Relaxed structures: SnZnSe2

The amount of Al in SnZnSe2 was varied, by putting it in place of one Zn atom in cells of 28 and 16 atoms. In each cell the atoms and the lattice relaxed.

Al substituting for Zn in SnZnSe2 (R3m), 14.3% Al, relaxed in PBE+D3(BJ) (GPAW):
{"group": "R3", "cell": {"a": 10.481, "c": 23.572}, "sites": [["Al", "3a", 0, 0, 0.0081], ["Se", "3a", 0, 0, 0.1655], ["Se", "3a", 0, 0, 0.3753], ["Se", "9b", 0.0462, 0.8118, 0.0395], ["Se", "9b", 0.0485, 0.8085, 0.8318], ["Se", "9b", 0.1446, 0.4281, 0.1646], ["Se", "9b", 0.1452, 0.427, 0.3763], ["Sn", "3a", 0, 0, 0.8902], ["Sn", "9b", 0.0494, 0.8122, 0.5604], ["Sn", "9b", 0.1414, 0.4292, 0.894], ["Zn", "9b", 0.051, 0.8159, 0.6762], ["Zn", "9b", 0.1415, 0.4306, 0.0095]]}

Al substituting for Zn in SnZnSe2 (R3m), 25% Al, relaxed in PBE+D3(BJ) (GPAW):
{"group": "R3m", "cell": {"a": 7.873, "c": 23.777}, "sites": [["Al", "3a", 0, 0, 0.0088], ["Se", "3a", 0, 0, 0.1635], ["Se", "3a", 0, 0, 0.3809], ["Se", "9b", 0.167, 0.3339, 0.4997], ["Se", "9b", 0.1671, 0.3341, 0.707], ["Sn", "3a", 0, 0, 0.893], ["Sn", "9b", 0.0052, 0.5026, 0.8937], ["Zn", "9b", 0.0115, 0.5057, 0.0073]]}
